Crystal record: IrPSe (Pmn21)

This crystal was built from IrPTe (Pmn21) by replacing Te by Se.

We optimised the atoms and lattice with plane-wave r2SCAN in VASP, keeping the symmetry. We then ran the hybrid HSE06 (VASP) on the result.

Computing times, on virtual CPUs of a shared Intel Xeon server
Method | k-points | One run
r2SCAN (VASP) | 7×6×5 | 3 min on 1 CPU
MS2 (VASP) | 7×6×5 | 4.4 min on 1 CPU
r2SCAN-L (VASP) | 7×6×5 | 2.1 min on 1 CPU
HSE06 (VASP) | 4×3×3 | 4.5 min on 4 CPUs
HSEsol (VASP) | 4×3×3 | 4.5 min on 4 CPUs
One run is the wall time to compute the 6-atom cell from scratch, at fixed geometry with those k-points, plus any analysis of its bands, orbitals and charges, which differs between methods.

Spin-orbit coupling is left out of the properties listed below, though the crystal holds Ir. The formation energy's elemental references include orthorhombic P. For the thermal conductivity, force constants were fitted to randomly displaced supercells, with k-meshes of their own, for the phonons' Boltzmann equation with three-phonon, four-phonon and isotope scattering. The crystal is perfect, ordered and at its 0 K volume, and conduction and scattering by electrons are left out. With r2SCAN or PBEsol, half of about 90 measured crystals came within a fifth and nine in ten within a factor of 2, not counting the softest and most anharmonic, for which no value is given. Where no program gave Born charges under r2SCAN, PBEsol's were used, which in eleven tests changed a value by up to 4%. A learned potential lacks long-range dipole forces, and is typically 10 to 25% from DFT.

Band gap (eV): r2SCAN gives 1.00, HSE06 gives 1.55
Formation energy (eV/atom): r2SCAN gives −0.711
Volume per atom (Å³): r2SCAN gives 17.10
Mean lattice thermal conductivity at 300 K (W/(m K)): r2SCAN gives 48.3

In r2SCAN the gap is indirect; the valence edge is mainly Se p and Ir d; the conduction edge is mainly Ir d.

At 0 K, r2SCAN finds no imaginary vibration at the zone centre.

data_IrPSe
_symmetry_space_group_name_H-M 'Pmn21'
_symmetry_Int_Tables_number 31
_cell_length_a 3.692
_cell_length_b 4.767
_cell_length_c 5.828
_cell_angle_alpha 90
_cell_angle_beta 90
_cell_angle_gamma 90
loop_
_atom_site_label
_atom_site_fract_x
_atom_site_fract_y
_atom_site_fract_z
P1 0 0.0425 0.3703
Se1 0 0.4423 0.6085
Ir1 0 0.2245 0.9975